Relaxed structures from a DFT study of interstitial Ta in InSb (F-43m)

They can include metastable forms and reference structures, such as a clean host or a free molecule. Learned potentials proposed many of the starting structures, and made any amorphous part.

A periodic cell (In27Sb27Ta, charge +2, net moment 3 μB), relaxed in HSE06:
55
Lattice="9.7811 0 -9.7811 0 9.7811 -9.7811 9.7811 9.7811 0" pbc="T T T"
In 13.032 13.027 -19.533
In 16.288 16.265 -19.516
Sb 11.403 11.404 -17.919
Sb 14.661 14.638 -17.909
Sb 17.945 17.898 -17.844
In 13.005 9.763 -16.31
In 9.778 13.008 -16.29
In 16.272 13.013 -16.289
In 13.054 16.258 -16.278
Sb 11.324 8.12 -14.67
Sb 14.66 11.354 -14.66
Ta 8.149 8.104 -14.641
Sb 8.134 11.339 -14.646
Sb 11.384 14.658 -14.65
Sb 17.915 14.679 -14.638
Sb 14.719 17.915 -14.641
In 13.018 12.999 -13.093
In 9.787 3.232 -12.993
In 12.998 6.484 -13.014
In 16.288 9.749 -13.017
In 3.262 9.763 -12.986
In 6.487 13.008 -13.001
In 9.76 16.286 -13.024
In 9.865 9.867 -12.909
In 16.162 16.161 -12.908
Sb 11.401 4.856 -11.379
Sb 8.12 8.115 -11.445
Sb 14.672 8.1 -11.405
Sb 4.866 11.397 -11.375
Sb 17.932 11.352 -11.394
Sb 8.133 14.657 -11.402
Sb 11.398 17.888 -11.391
Sb 11.476 11.435 -11.307
Sb 14.592 14.546 -11.33
In 6.586 3.224 -9.756
In 3.245 6.514 -9.752
In 9.77 6.475 -9.769
In 13.031 9.653 -9.754
In 6.478 9.76 -9.77
In 9.685 12.994 -9.769
In 0.023 9.758 -9.741
Sb 14.587 11.437 -8.211
Sb 11.456 14.531 -8.194
Sb 8.131 4.878 -8.108
Sb 4.874 8.112 -8.123
Sb 11.385 8.098 -8.109
Sb 8.125 11.354 -8.115
In 16.2 9.868 -6.607
In 9.881 16.129 -6.604
In 6.509 6.509 -6.483
In 9.771 9.746 -6.493
In 3.261 3.215 -6.424
Sb 4.883 4.879 -4.863
Sb 8.137 8.132 -4.865
Sb 11.391 11.36 -4.854

A periodic cell (In27Sb27Ta, charge +1, net moment 2 μB), relaxed in HSE06:
55
Lattice="9.7811 0 -9.7811 0 9.7811 -9.7811 9.7811 9.7811 0" pbc="T T T"
In 13.032 13.027 -19.52
In 16.242 16.269 -19.486
Sb 11.386 11.416 -17.909
Sb 17.901 17.918 -17.926
Sb 14.722 14.539 -17.763
In 13.089 9.869 -16.282
In 9.796 13.066 -16.275
In 19.458 16.269 -16.262
In 16.274 19.516 -16.293
Sb 14.873 11.584 -14.86
Sb 11.431 8.132 -14.736
Sb 8.117 11.416 -14.691
Sb 17.726 14.541 -14.75
Sb 11.378 14.795 -14.649
Sb 14.62 17.862 -14.639
Ta 14.461 14.464 -14.492
In 9.777 9.752 -13.162
In 16.283 9.857 -13.091
In 19.489 13.033 -13.062
In 13.023 6.525 -13.049
In 6.546 6.567 -12.951
In 12.856 12.905 -12.934
Sb 14.708 8.13 -11.456
Sb 11.421 4.838 -11.45
Sb 8.241 8.129 -11.44
Sb 11.348 11.287 -11.382
Sb 4.877 11.417 -11.421
Sb 17.9 11.416 -11.4
Sb 8.094 14.698 -11.418
Sb 14.604 14.75 -11.415
Sb 11.356 17.979 -11.378
In 6.495 9.71 -9.881
In 9.871 13.146 -9.897
In 9.78 6.406 -9.801
In 13.139 9.761 -9.808
In 16.252 13.056 -9.817
In 9.734 0.03 -9.744
In 3.203 6.598 -9.739
Sb 8.436 11.205 -8.471
Sb 11.417 8.137 -8.276
Sb 8.118 4.865 -8.148
Sb 4.892 8.187 -8.143
Sb 14.665 11.414 -8.135
Sb 11.388 14.696 -8.117
In 6.84 12.719 -6.871
In 12.939 6.585 -6.58
In 6.512 6.529 -6.538
In 9.859 9.717 -6.53
In 13.032 13.048 -6.52
Sb 4.88 4.907 -4.903
Sb 8.118 8.194 -4.928
Sb 11.392 11.421 -4.904
In 6.499 3.265 -3.275
In 9.708 6.616 -3.226
In 12.991 9.786 -3.239

A periodic cell (In27Sb27Ta, charge -1), relaxed in HSE06:
55
Lattice="9.7811 0 -9.7811 0 9.7811 -9.7811 9.7811 9.7811 0" pbc="T T T"
In 16.309 16.309 -19.543
Sb 14.717 14.563 -18.033
Sb 11.368 11.395 -17.926
Sb 17.839 18.006 -17.876
In 13.258 16.276 -16.368
In 9.825 6.692 -16.311
In 6.463 9.853 -16.156
Sb 11.626 14.622 -14.752
Sb 18.197 14.556 -14.82
Sb 11.497 8.237 -14.656
Sb 14.704 11.375 -14.738
Sb 8.156 11.484 -14.562
Sb 14.856 17.682 -14.462
In 7.063 6.432 -13.084
In 13.077 6.554 -13.022
In 9.891 9.877 -13.003
In 16.305 9.867 -12.987
In 13.258 13.052 -13.024
In 9.856 3.282 -12.929
In 6.455 13.023 -12.862
Ta 12.707 16.4 -12.911
In 9.937 16.595 -12.863
Sb 4.63 11.185 -11.717
Sb 14.83 14.958 -11.587
Sb 14.68 8.209 -11.366
Sb 11.477 11.553 -11.359
Sb 8.192 14.775 -11.417
Sb 11.494 4.925 -11.338
Sb 8.284 8.254 -11.334
Sb 17.903 11.511 -11.342
Sb 2.446 8.466 -10.654
In 11.877 15.323 -10.524
In 6.204 9.644 -9.914
In 3.297 12.856 -9.864
In 6.495 3.44 -9.739
In 9.885 6.584 -9.703
In 13.041 9.84 -9.737
In 9.566 12.934 -9.722
Sb 4.649 7.866 -8.367
Sb 7.921 11.216 -8.268
Sb 8.17 5.029 -8.078
Sb 14.696 11.481 -8.121
Sb 11.497 8.206 -8.031
Sb 11.2 14.511 -8.006
In 3.35 9.724 -6.674
In 9.743 3.271 -6.528
In 3.387 3.38 -6.471
In 6.501 6.747 -6.523
In 9.706 9.872 -6.547
In 6.576 13.013 -6.546
Sb 11.365 11.549 -4.979
Sb 5.008 4.983 -4.829
Sb 8.189 8.253 -4.78
In 12.326 9.295 -3.76
In 9.768 9.705 -0.075

A periodic cell (In27Sb27Ta, charge -3), relaxed in HSE06:
55
Lattice="9.7811 0 -9.7811 0 9.7811 -9.7811 9.7811 9.7811 0" pbc="T T T"
Sb 11.289 11.159 -18.132
Sb 14.744 14.501 -17.971
Sb 17.853 17.951 -17.919
In 10.131 12.994 -16.184
In 13.402 16.027 -16.07
Sb 11.475 8.252 -14.714
Sb 8.188 11.471 -14.664
Sb 14.41 11.526 -14.747
Sb 18.033 14.722 -14.71
Sb 14.829 18.004 -14.564
In 12.143 13.434 -14.099
In 16.127 10.045 -13.051
Ta 12.671 16.154 -13.126
In 9.741 3.28 -12.955
In 6.673 6.554 -12.951
In 13.034 6.571 -13.035
In 9.809 9.844 -12.999
In 6.667 13.195 -13.002
In 3.381 9.83 -12.926
Sb 14.805 14.137 -12.298
In 9.841 17.012 -12.167
Sb 11.462 4.89 -11.36
Sb 14.65 8.236 -11.402
Sb 5.107 11.452 -11.365
Sb 11.422 11.58 -11.364
Sb 8.303 8.142 -11.271
Sb 17.814 11.524 -11.32
Sb 8.278 14.764 -11.23
In 12.189 14.526 -10.928
Sb 12.429 17.797 -10.853
In 6.401 3.652 -9.824
In 16.225 6.516 -9.756
In 12.985 9.833 -9.764
In 3.228 12.87 -9.792
In 9.916 6.5 -9.578
In 6.506 9.641 -9.648
In 9.617 12.842 -9.538
Sb 4.771 7.817 -8.389
Sb 14.662 11.543 -8.208
Sb 11.391 14.609 -8.171
Sb 8.273 4.814 -7.992
Sb 11.681 8.056 -7.968
Sb 8.133 11.169 -7.912
In 3.409 9.704 -6.769
In 6.527 0.166 -6.569
In 0.056 6.606 -6.563
In 3.264 3.275 -6.455
In 6.623 6.618 -6.507
In 6.56 12.96 -6.402
In 9.942 9.603 -6.321
Sb 10.713 6.441 -5.138
Sb 4.937 4.956 -4.871
Sb 11.457 11.41 -4.751
Sb 8.105 8.239 -4.628
In 9.654 9.493 -0.332

A periodic cell (In27Sb27Ta, charge +5), relaxed in HSE06:
55
Lattice="9.7811 0 -9.7811 0 9.7811 -9.7811 9.7811 9.7811 0" pbc="T T T"
Sb 11.496 11.399 -17.917
Sb 14.692 14.64 -17.95
Sb 17.929 17.828 -17.936
In 13.029 9.732 -16.252
In 16.294 13.046 -16.297
Sb 11.427 8.112 -14.653
Sb 14.699 11.384 -14.703
Sb 17.944 14.642 -14.699
Sb 8.168 11.399 -14.576
Sb 11.461 14.718 -14.625
Sb 14.619 17.877 -14.622
In 6.715 6.556 -13.037
In 9.833 9.73 -13.044
In 13.047 12.862 -13.034
Ta 13.039 16.285 -13.045
Sb 17.913 11.397 -11.509
Sb 14.624 14.724 -11.461
Sb 11.465 17.878 -11.463
Sb 11.418 4.875 -11.425
Sb 14.652 8.107 -11.435
Sb 8.184 8.201 -11.351
Sb 4.94 11.432 -11.358
Sb 11.385 11.383 -11.378
Sb 8.141 14.641 -11.387
In 13.035 3.284 -9.807
In 9.823 6.498 -9.825
In 13.054 9.726 -9.83
In 9.791 13.046 -9.783
In 6.558 9.817 -9.742
In 9.625 0.155 -9.63
In 6.662 3.125 -9.642
In 3.271 6.557 -9.583
Sb 8.152 4.976 -8.15
Sb 11.354 8.198 -8.188
Sb 14.584 11.396 -8.169
Sb 4.949 8.205 -8.112
Sb 8.155 11.468 -8.146
Sb 11.392 14.642 -8.136
In 6.679 0.157 -6.672
In 9.645 3.129 -6.653
In 13.04 6.556 -6.716
In 9.751 9.811 -6.553
In 3.265 3.282 -6.495
In 0.036 6.513 -6.486
In 6.48 6.5 -6.479
Sb 4.882 4.875 -4.882
Sb 8.119 8.197 -4.947
Sb 11.367 11.427 -4.94
In 3.266 0.204 -3.257
In 0.025 3.283 -3.264
In 6.496 3.287 -3.258
In 3.259 6.482 -3.264
In 9.595 6.555 -3.262
In 6.469 9.726 -3.257
In 6.484 6.51 -0.039

A periodic cell (In27Sb27Ta, charge -2, net moment 1 μB), relaxed in HSE06:
55
Lattice="9.7811 0 -9.7811 0 9.7811 -9.7811 9.7811 9.7811 0" pbc="T T T"
In 16.228 16.272 -19.51
Sb 11.329 11.155 -18.134
Sb 14.697 14.505 -17.941
Sb 17.843 17.943 -17.901
In 10.174 12.993 -16.187
In 16.311 12.961 -16.178
In 13.305 16.225 -16.234
Sb 11.451 8.226 -14.7
Sb 14.453 11.45 -14.732
Sb 8.22 11.491 -14.655
Sb 18.023 14.684 -14.711
Sb 14.823 17.98 -14.575
In 12.304 13.399 -14.164
Ta 12.811 16.178 -13.118
In 9.766 3.276 -12.956
In 6.654 6.489 -12.958
In 13.046 6.582 -13.027
In 9.777 9.807 -12.995
In 16.177 10.002 -13.011
In 6.718 13.235 -12.989
In 3.406 9.861 -12.914
Sb 14.718 14.14 -12.249
In 9.857 17.157 -12.14
Sb 11.472 4.894 -11.368
Sb 14.661 8.224 -11.375
Sb 5.152 11.461 -11.362
Sb 11.385 11.583 -11.416
Sb 8.26 8.106 -11.283
Sb 17.817 11.559 -11.317
Sb 8.345 14.792 -11.208
In 11.896 14.588 -11.011
Sb 12.51 17.783 -10.853
In 6.411 3.677 -9.805
In 12.998 9.892 -9.802
In 3.241 12.872 -9.817
In 6.47 9.593 -9.653
In 9.891 6.473 -9.604
In 9.591 12.779 -9.515
Sb 4.76 7.775 -8.354
Sb 14.669 11.555 -8.208
Sb 11.359 14.587 -8.178
Sb 8.293 4.804 -7.973
Sb 11.594 8.145 -8.049
Sb 8.067 11.136 -7.904
In 3.383 9.661 -6.752
In 6.554 0.198 -6.57
In 0.043 6.586 -6.563
In 3.289 3.299 -6.461
In 6.642 6.602 -6.491
In 9.92 9.652 -6.319
Sb 10.745 6.263 -5.071
Sb 4.951 4.961 -4.85
Sb 11.478 11.421 -4.761
Sb 8.148 8.222 -4.634
In 9.634 9.533 -0.285

A periodic cell (In27Sb27Ta, net moment 1 μB), relaxed in HSE06:
55
Lattice="9.7811 0 -9.7811 0 9.7811 -9.7811 9.7811 9.7811 0" pbc="T T T"
Sb 14.733 14.58 -18.003
Sb 11.351 11.389 -17.944
Sb 17.843 17.998 -17.907
In 13.166 16.262 -16.421
In 9.801 6.687 -16.317
Sb 14.695 11.344 -14.753
Sb 11.587 14.63 -14.76
Sb 18.142 14.594 -14.803
Sb 11.473 8.237 -14.67
Sb 8.154 11.473 -14.604
Sb 14.768 17.765 -14.58
In 6.944 6.487 -13.11
In 13.246 13.033 -13.078
In 13.026 19.505 -13.069
In 13.048 6.552 -13.036
In 16.305 9.836 -13.009
In 9.875 9.882 -13.016
Ta 12.687 16.37 -12.907
In 9.921 16.624 -12.813
Sb 14.805 14.921 -11.601
Sb 4.921 11.39 -11.471
Sb 11.451 4.906 -11.39
Sb 8.258 8.249 -11.369
Sb 14.66 8.2 -11.395
Sb 17.882 11.513 -11.389
Sb 11.458 11.565 -11.374
Sb 8.215 14.787 -11.366
Sb 2.364 8.397 -10.701
In 11.849 15.147 -10.589
In 6.496 3.425 -9.753
In 9.837 6.549 -9.759
In 16.279 6.542 -9.775
In 6.317 9.597 -9.775
In 13.027 9.835 -9.777
In 3.242 12.95 -9.809
In 9.554 12.907 -9.676
Sb 4.598 7.861 -8.393
Sb 14.655 11.493 -8.162
Sb 8.14 5.027 -8.097
Sb 11.458 8.179 -8.111
Sb 8 11.19 -8.149
Sb 11.204 14.511 -8.002
In 3.326 9.718 -6.683
In 9.726 3.276 -6.56
In 6.481 0.113 -6.476
In 6.44 6.717 -6.545
In 9.771 9.757 -6.471
In 6.571 13.002 -6.525
In 3.31 3.292 -6.445
Sb 4.935 4.965 -4.87
Sb 11.44 11.381 -4.886
Sb 8.159 8.176 -4.79
In 0.075 3.239 -3.221
In 6.552 3.362 -3.194
In 9.719 9.737 -0.092

A periodic cell (In27Sb27Ta, charge +1, net moment 4 μB), relaxed in HSE06:
55
Lattice="9.7811 0 -9.7811 0 9.7811 -9.7811 9.7811 9.7811 0" pbc="T T T"
In 13.036 13.084 -19.481
In 16.328 16.295 -19.468
Sb 11.422 11.4 -17.919
Sb 17.901 18.015 -17.902
Sb 14.706 14.643 -17.782
In 9.884 13.106 -16.3
In 19.459 16.29 -16.323
In 13.18 16.482 -16.186
Sb 11.374 8.086 -14.694
Sb 14.69 11.292 -14.687
Sb 17.776 14.637 -14.699
Sb 14.671 18.304 -14.678
Sb 8.221 11.533 -14.646
Ta 14.648 14.281 -14.631
Sb 11.579 14.67 -14.632
In 16.158 16.475 -13.176
In 9.713 9.709 -13.111
In 13.028 6.517 -13.028
In 19.481 13.084 -13.032
In 9.881 16.3 -13.005
In 12.904 12.748 -12.91
Sb 14.621 14.649 -11.561
Sb 11.408 4.875 -11.409
Sb 8.114 8.088 -11.447
Sb 14.695 8.09 -11.383
Sb 17.92 11.398 -11.418
Sb 4.921 11.522 -11.355
Sb 8.184 14.713 -11.378
Sb 11.433 18.025 -11.427
Sb 11.307 11.221 -11.317
In 16.305 13.1 -9.872
In 13.002 16.293 -9.87
In 9.774 0.02 -9.77
In 9.782 6.497 -9.785
In 6.453 9.711 -9.844
In 9.781 13.041 -9.78
In 13.115 9.72 -9.724
Sb 8.243 11.227 -8.253
Sb 8.162 4.874 -8.157
Sb 4.869 8.082 -8.188
Sb 14.646 11.532 -8.216
Sb 11.372 14.708 -8.176
Sb 11.443 8.1 -8.134
In 6.66 12.783 -6.658
In 6.577 0.248 -6.574
In 3.23 9.706 -6.555
In 3.248 3.339 -6.535
In 6.543 6.518 -6.539
In 9.848 9.719 -6.463
Sb 4.896 4.925 -4.892
Sb 8.196 8.087 -4.876
Sb 11.351 11.525 -4.92
In 3.203 0.235 -3.207
In 6.542 3.338 -3.244
In 6.564 9.705 -3.232

A periodic cell (In27Sb27Ta, charge +2, net moment 1 μB), relaxed in HSE06:
55
Lattice="9.7811 0 -9.7811 0 9.7811 -9.7811 9.7811 9.7811 0" pbc="T T T"
In 16.313 16.312 -19.553
Sb 14.701 14.609 -17.975
Sb 11.454 11.469 -17.886
Sb 17.934 17.953 -17.93
In 9.774 6.53 -16.305
Sb 14.802 17.848 -14.804
Sb 11.41 8.124 -14.672
Sb 14.701 11.347 -14.7
Sb 17.972 14.609 -14.697
Sb 8.209 11.474 -14.636
Sb 11.543 14.745 -14.543
In 6.66 6.525 -13.098
In 9.779 9.745 -13.065
In 13.047 12.842 -13.036
Ta 13.039 16.479 -13.045
In 13.04 19.452 -13.042
Sb 4.857 11.356 -11.451
Sb 14.546 14.735 -11.533
Sb 11.416 4.895 -11.417
Sb 14.676 8.124 -11.409
Sb 8.151 8.165 -11.396
Sb 11.383 11.348 -11.381
Sb 17.883 11.467 -11.444
Sb 8.108 14.607 -11.385
Sb 11.265 17.846 -11.295
In 6.53 3.333 -9.762
In 9.796 6.522 -9.797
In 13.069 9.745 -9.777
In 6.508 9.8 -9.794
In 9.781 13.018 -9.777
In 9.699 0.194 -9.687
In 3.191 6.536 -9.644
Sb 4.904 8.164 -8.153
Sb 11.397 8.162 -8.154
Sb 8.152 11.392 -8.15
Sb 14.635 11.465 -8.193
Sb 8.155 4.943 -8.149
Sb 11.384 14.612 -8.109
In 13.11 6.531 -6.667
In 6.617 0.196 -6.602
In 3.263 3.24 -6.472
In 9.789 3.339 -6.528
In 6.503 6.519 -6.51
In 3.237 9.744 -6.523
In 9.795 9.795 -6.507
In 6.524 13.016 -6.521
Sb 4.885 4.894 -4.888
Sb 8.146 8.161 -4.91
Sb 11.443 11.355 -4.854
In 0.045 3.24 -3.251
In 6.476 3.24 -3.27
In 3.263 6.513 -3.259
In 9.631 6.52 -3.208
In 6.527 9.745 -3.234
In 3.259 3.242 -0.051

A periodic cell (In27Sb27Ta, charge +4, net moment 1 μB), relaxed in DD-RSH-CAM:
55
Lattice="9.7811 0 -9.7811 0 9.7811 -9.7811 9.7811 9.7811 0" pbc="T T T"
Sb 14.692 14.64 -17.952
Sb 11.485 11.422 -17.91
Sb 17.932 17.866 -17.934
In 16.296 13.047 -16.295
Sb 11.421 8.122 -14.66
Sb 14.705 11.368 -14.706
Sb 17.947 14.643 -14.692
Sb 14.656 17.875 -14.67
Sb 8.176 11.423 -14.599
Sb 11.471 14.68 -14.613
In 9.806 9.734 -13.053
In 6.678 6.544 -13.038
In 13.044 12.837 -13.036
Ta 13.044 16.308 -13.04
Sb 17.91 11.416 -11.482
Sb 14.614 14.67 -11.47
Sb 11.42 4.886 -11.425
Sb 14.659 8.121 -11.427
Sb 8.169 8.188 -11.363
Sb 4.923 11.416 -11.38
Sb 11.375 11.367 -11.376
Sb 8.134 14.638 -11.389
Sb 11.413 17.876 -11.431
In 9.81 6.501 -9.816
In 13.056 9.734 -9.808
In 6.55 9.816 -9.752
In 9.789 13.045 -9.782
In 9.663 0.156 -9.651
In 6.618 3.195 -9.678
In 3.267 6.549 -9.622
Sb 11.36 8.185 -8.176
Sb 14.6 11.415 -8.17
Sb 8.155 4.962 -8.147
Sb 4.941 8.192 -8.129
Sb 8.155 11.457 -8.144
Sb 11.395 14.646 -8.138
In 13.041 6.544 -6.69
In 6.652 0.157 -6.642
In 9.701 3.203 -6.607
In 3.264 3.279 -6.492
In 0.025 6.52 -6.497
In 6.49 6.503 -6.491
In 3.247 9.736 -6.493
In 9.762 9.809 -6.541
Sb 4.88 4.888 -4.882
Sb 8.131 8.184 -4.939
Sb 11.383 11.416 -4.919
In 3.265 0.13 -3.259
In 0.026 3.277 -3.256
In 6.492 3.278 -3.265
In 3.26 6.501 -3.262
In 9.618 6.539 -3.26
In 6.496 9.735 -3.249
In 3.257 3.277 -0.032
In 6.497 6.522 -0.026

A periodic cell (In27Sb27Ta, charge +3), relaxed in DD-RSH-CAM:
55
Lattice="9.7811 0 -9.7811 0 9.7811 -9.7811 9.7811 9.7811 0" pbc="T T T"
Sb 14.69 14.641 -17.956
Sb 11.464 11.44 -17.906
Sb 17.932 17.905 -17.933
In 9.792 6.528 -16.292
In 16.297 13.048 -16.294
Sb 11.415 8.13 -14.667
Sb 14.71 11.353 -14.709
Sb 17.947 14.649 -14.687
Sb 14.676 17.863 -14.698
Sb 8.179 11.441 -14.625
Sb 11.51 14.676 -14.572
In 9.784 9.745 -13.062
In 6.652 6.541 -13.042
In 13.044 12.808 -13.036
Ta 13.044 16.323 -13.041
Sb 17.909 11.434 -11.454
Sb 14.582 14.658 -11.508
Sb 11.419 4.891 -11.424
Sb 14.665 8.13 -11.419
Sb 8.162 8.178 -11.371
Sb 4.91 11.404 -11.395
Sb 11.37 11.353 -11.372
Sb 8.132 14.641 -11.393
Sb 11.384 17.867 -11.413
In 9.797 6.498 -9.804
In 16.293 6.53 -9.794
In 13.063 9.744 -9.787
In 6.542 9.809 -9.758
In 9.788 13.047 -9.781
In 9.697 0.149 -9.679
In 6.581 3.249 -9.712
In 3.263 6.545 -9.652
Sb 11.368 8.173 -8.17
Sb 14.623 11.432 -8.171
Sb 8.156 4.939 -8.146
Sb 4.933 8.178 -8.135
Sb 8.156 11.446 -8.143
Sb 11.399 14.652 -8.139
In 13.046 6.534 -6.671
In 6.621 0.149 -6.61
In 9.741 3.257 -6.569
In 3.265 3.272 -6.497
In 6.501 6.498 -6.501
In 3.24 9.745 -6.514
In 9.771 9.799 -6.531
Sb 4.88 4.891 -4.881
Sb 8.136 8.172 -4.93
Sb 11.396 11.408 -4.905
In 3.265 0.077 -3.261
In 0.021 3.269 -3.253
In 6.495 3.268 -3.268
In 3.259 6.514 -3.261
In 9.639 6.531 -3.257
In 6.519 9.745 -3.238
In 3.254 3.268 -0.032

A periodic cell (In27Sb27Ta, charge +2, net moment 3 μB), relaxed in DD-RSH-CAM:
55
Lattice="9.7811 0 -9.7811 0 9.7811 -9.7811 9.7811 9.7811 0" pbc="T T T"
In 9.797 9.756 -19.518
In 13.031 13.023 -19.535
In 16.289 16.264 -19.512
Sb 11.402 11.399 -17.916
Sb 14.66 14.637 -17.909
Sb 17.94 17.897 -17.834
In 13 9.757 -16.302
In 9.776 13.001 -16.287
In 16.277 13.02 -16.286
In 13.058 16.261 -16.277
Sb 11.314 8.117 -14.665
Sb 14.664 11.355 -14.666
Sb 11.384 14.658 -14.656
Ta 8.145 8.11 -14.642
Sb 8.134 11.323 -14.646
Sb 17.917 14.695 -14.638
Sb 14.734 17.91 -14.64
In 13.02 12.999 -13.096
In 9.784 3.238 -12.999
In 12.995 6.484 -13.014
In 3.269 9.759 -12.992
In 6.49 13.002 -13.005
In 9.761 16.284 -13.023
In 9.875 9.873 -12.9
In 16.16 16.151 -12.899
Sb 8.122 8.114 -11.458
Sb 11.399 4.856 -11.381
Sb 14.673 8.096 -11.405
Sb 4.869 11.394 -11.377
Sb 17.937 11.354 -11.397
Sb 8.128 14.657 -11.402
Sb 11.395 17.898 -11.393
Sb 11.485 11.447 -11.298
Sb 14.583 14.539 -11.318
In 6.587 3.222 -9.756
In 3.245 6.524 -9.753
In 9.769 6.479 -9.776
In 13.03 9.651 -9.754
In 6.483 9.755 -9.776
In 9.684 12.996 -9.763
Sb 14.575 11.447 -8.218
Sb 11.467 14.531 -8.202
Sb 8.139 4.878 -8.11
Sb 4.877 8.119 -8.121
Sb 11.383 8.096 -8.108
Sb 8.119 11.353 -8.114
In 16.187 9.874 -6.615
In 9.886 16.128 -6.611
In 6.51 6.506 -6.485
In 9.769 9.745 -6.491
In 3.257 3.216 -6.421
Sb 4.884 4.879 -4.858
Sb 8.137 8.129 -4.865
Sb 11.389 11.358 -4.849
In 6.508 9.747 -3.238

A periodic cell (In27Sb27Ta, charge +1, net moment 2 μB), relaxed in DD-RSH-CAM:
55
Lattice="9.7811 0 -9.7811 0 9.7811 -9.7811 9.7811 9.7811 0" pbc="T T T"
In 13.075 13.112 -19.444
In 16.227 16.292 -19.422
Sb 11.406 11.452 -17.885
Sb 17.899 17.976 -17.912
Sb 14.92 14.415 -17.639
In 9.801 13.09 -16.254
In 13.069 9.888 -16.225
In 19.406 16.286 -16.24
Sb 14.927 11.66 -14.907
Sb 17.611 14.428 -14.923
Sb 11.387 8.15 -14.697
Sb 8.103 11.449 -14.675
Ta 14.521 14.52 -14.563
Sb 11.419 14.772 -14.601
Sb 14.598 17.894 -14.647
In 9.716 9.757 -13.115
In 16.238 9.881 -13.062
In 19.42 13.108 -13.092
In 6.542 6.522 -13.024
In 12.993 6.548 -13.015
In 12.886 12.813 -13.01
Sb 8.174 8.076 -11.455
Sb 14.537 14.691 -11.467
Sb 11.407 4.83 -11.432
Sb 14.679 8.148 -11.412
Sb 11.313 11.31 -11.374
Sb 17.896 11.439 -11.403
Sb 4.861 11.461 -11.39
Sb 8.062 14.752 -11.409
Sb 11.356 18.005 -11.366
In 6.448 9.69 -9.893
In 9.883 13.243 -9.904
In 9.755 6.412 -9.801
In 3.219 6.61 -9.756
In 13.081 9.78 -9.781
In 16.233 13.071 -9.829
In 9.747 0.081 -9.73
Sb 8.716 10.945 -8.729
Sb 11.426 8.083 -8.247
Sb 8.102 4.863 -8.139
Sb 4.872 8.2 -8.105
Sb 14.639 11.441 -8.137
Sb 11.39 14.751 -8.086
In 7.06 12.347 -7.045
In 13.008 6.527 -6.625
In 3.242 3.29 -6.507
In 6.501 6.522 -6.526
In 9.905 9.674 -6.474
In 16.253 9.782 -6.502
Sb 4.854 4.934 -4.875
Sb 8.082 8.21 -4.909
Sb 11.369 11.466 -4.883
In 6.484 3.289 -3.258
In 3.199 0.048 -3.222
In 9.714 6.64 -3.224

A periodic cell (In27Sb27Ta, charge +2, net moment 1 μB), relaxed in DD-RSH-CAM:
55
Lattice="9.7811 0 -9.7811 0 9.7811 -9.7811 9.7811 9.7811 0" pbc="T T T"
In 16.319 16.322 -19.549
Sb 14.708 14.6 -17.988
Sb 11.456 11.471 -17.882
Sb 17.932 17.973 -17.931
In 9.768 6.542 -16.311
Sb 14.809 17.827 -14.816
Sb 11.412 8.123 -14.67
Sb 14.694 11.363 -14.696
Sb 17.983 14.603 -14.704
Sb 8.211 11.475 -14.631
Sb 11.532 14.754 -14.555
In 6.676 6.521 -13.098
In 9.787 9.75 -13.062
In 13.047 12.873 -13.034
Ta 13.038 16.487 -13.045
In 13.039 19.435 -13.042
Sb 4.853 11.343 -11.455
Sb 17.879 11.471 -11.451
Sb 14.557 14.748 -11.52
Sb 11.418 4.888 -11.418
Sb 14.674 8.123 -11.411
Sb 8.159 8.166 -11.394
Sb 11.386 11.362 -11.385
Sb 8.097 14.598 -11.378
Sb 11.255 17.827 -11.284
In 6.536 3.335 -9.762
In 9.8 6.516 -9.798
In 6.507 9.793 -9.796
In 13.068 9.751 -9.787
In 9.777 13.014 -9.772
In 9.709 0.202 -9.701
In 3.191 6.531 -9.625
Sb 11.397 8.165 -8.162
Sb 8.15 11.382 -8.15
Sb 14.633 11.469 -8.201
Sb 8.157 4.946 -8.147
Sb 4.904 8.168 -8.144
Sb 11.376 14.606 -8.098
In 13.107 6.52 -6.687
In 6.601 0.203 -6.589
In 3.265 3.236 -6.471
In 9.785 3.336 -6.527
In 6.503 6.518 -6.508
In 3.237 9.751 -6.513
In 9.797 9.79 -6.507
In 6.527 13.014 -6.524
Sb 4.886 4.89 -4.887
Sb 8.139 8.166 -4.909
Sb 11.451 11.344 -4.853
In 0.053 3.234 -3.256
In 6.47 3.232 -3.267
In 3.263 6.508 -3.259
In 9.613 6.512 -3.208
In 6.515 9.751 -3.237
In 3.261 3.232 -0.055

A periodic cell (In27Sb27Ta, charge -1), relaxed in DD-RSH-CAM:
55
Lattice="9.7811 0 -9.7811 0 9.7811 -9.7811 9.7811 9.7811 0" pbc="T T T"
In 16.308 16.307 -19.543
Sb 14.708 14.56 -18.036
Sb 11.349 11.385 -17.933
Sb 17.829 18.014 -17.876
In 9.83 6.716 -16.308
In 13.276 16.284 -16.346
In 6.453 9.856 -16.148
Sb 18.22 14.543 -14.834
Sb 11.622 14.611 -14.751
Sb 14.699 11.37 -14.74
Sb 11.513 8.249 -14.648
Sb 8.152 11.488 -14.554
Sb 14.875 17.697 -14.422
In 7.111 6.433 -13.077
In 13.089 6.55 -13.022
In 9.905 9.895 -12.997
In 16.308 9.865 -12.99
In 13.279 13.066 -13.01
In 9.86 3.284 -12.908
Ta 12.727 16.388 -12.922
In 9.948 16.597 -12.853
In 6.443 13.005 -12.838
Sb 4.582 11.154 -11.753
Sb 14.846 14.996 -11.571
Sb 14.679 8.215 -11.36
Sb 8.199 14.777 -11.422
Sb 11.506 4.93 -11.324
Sb 8.298 8.275 -11.315
Sb 17.905 11.501 -11.333
Sb 11.482 11.58 -11.345
Sb 2.475 8.448 -10.675
In 11.859 15.282 -10.547
In 6.165 9.623 -9.939
In 3.297 12.837 -9.865
In 9.777 19.453 -9.876
In 6.488 3.44 -9.748
In 9.899 6.595 -9.687
In 13.032 9.841 -9.733
In 9.543 12.93 -9.703
Sb 4.609 7.825 -8.396
Sb 7.88 11.196 -8.281
Sb 8.161 5.036 -8.085
Sb 14.697 11.484 -8.123
Sb 11.504 8.215 -8.003
Sb 11.194 14.519 -7.999
In 3.354 9.72 -6.693
In 9.733 3.277 -6.53
In 3.4 3.402 -6.474
In 6.497 6.762 -6.535
In 9.694 9.899 -6.55
In 6.572 13.015 -6.546
Sb 11.369 11.572 -4.981
Sb 5.034 4.986 -4.822
Sb 8.199 8.252 -4.782
In 12.286 9.267 -3.816
